Relaxed structures: Co3Ni4Cu3

The amount of Pd in Co3Ni4Cu3 was varied, by putting it in place of one Ni atom (site 3 of 4) in cells of 30 and 10 atoms. In each cell the atoms and the lattice relaxed.

Pd substituting for Ni (site 3 of 4) in Co3Ni4Cu3 (P3m1), 8.33% Pd, spin-polarized, relaxed in PBEsol:
{"group": "P31m", "cell": {"a": 4.295, "c": 20.314}, "sites": [["Co", "1a", 0, 0, 0.1503], ["Co", "1a", 0, 0, 0.5455], ["Co", "2b", "1/3", "2/3", 0.1497], ["Co", "2b", "1/3", "2/3", 0.5461], ["Co", "3c", 0, 0.6618, 0.4517], ["Cu", "1a", 0, 0, 0.7512], ["Cu", "1a", 0, 0, 0.9518], ["Cu", "2b", "1/3", "2/3", 0.7511], ["Cu", "2b", "1/3", "2/3", 0.9518], ["Cu", "3c", 0, 0.6669, 0.6484], ["Ni", "2b", "1/3", "2/3", 0.3502], ["Ni", "3c", 0, 0.6614, 0.2463], ["Ni", "3c", 0, 0.6666, 0.8515], ["Ni", "3c", 0, 0.6669, 0.0535], ["Pd", "1a", 0, 0, 0.3492]]}

Pd substituting for Ni (site 3 of 4) in Co3Ni4Cu3 (P3m1), 25% Pd, spin-polarized, relaxed in PBEsol:
10
Lattice="-1.259 2.1806 0 -1.259 -2.1806 0 0 0 20.3926" pbc="T T T"
Ni -1.259 0.727 1.038
Co 0 0 2.977
Ni -1.259 0.727 4.908
Pd 0 0 7.126
Co -1.259 0.727 9.324
Co 0 0 11.215
Cu -1.259 0.727 13.278
Cu 0 0 15.349
Ni -1.259 0.727 17.365
Cu 0 0 19.384
